Relaxed structures: ZrMoN2

A uniaxial stress strained ZrMoN2 along [0001]. Positive strain is tensile. The atoms and the rest of the lattice relaxed, so that the only stress is the imposed one.

ZrMoN2 (P-3m1), -2% uniaxial strain along [0001], relaxed in PBEsol (VASP):
{"group": "P-3m1", "cell": {"a": 2.955, "c": 5.694}, "sites": [["Mo", "1a", 0, 0, 0], ["N", "2d", "1/3", "2/3", 0.7633], ["Zr", "1b", 0, 0, 0.5]]}

ZrMoN2 (P-3m1), -1% uniaxial strain along [0001], relaxed in PBEsol (VASP):
{"group": "P-3m1", "cell": {"a": 2.946, "c": 5.752}, "sites": [["Mo", "1a", 0, 0, 0], ["N", "2d", "1/3", "2/3", 0.7638], ["Zr", "1b", 0, 0, 0.5]]}

ZrMoN2 (P-3m1), +1% uniaxial strain along [0001], relaxed in PBEsol (VASP):
{"group": "P-3m1", "cell": {"a": 2.929, "c": 5.869}, "sites": [["Mo", "1a", 0, 0, 0], ["N", "2d", "1/3", "2/3", 0.765], ["Zr", "1b", 0, 0, 0.5]]}

ZrMoN2 (P-3m1), +2% uniaxial strain along [0001], relaxed in PBEsol (VASP):
{"group": "P-3m1", "cell": {"a": 2.922, "c": 5.927}, "sites": [["Mo", "1a", 0, 0, 0], ["N", "2d", "1/3", "2/3", 0.7657], ["Zr", "1b", 0, 0, 0.5]]}

ZrMoN2 (P-3m1), +2% uniaxial strain along [0001], other dimensions held, relaxed in PBEsol (VASP):
{"group": "P-3m1", "cell": {"a": 2.937, "c": 5.927}, "sites": [["Mo", "1a", 0, 0, 0], ["N", "2d", "1/3", "2/3", 0.7656], ["Zr", "1b", 0, 0, 0.5]]}
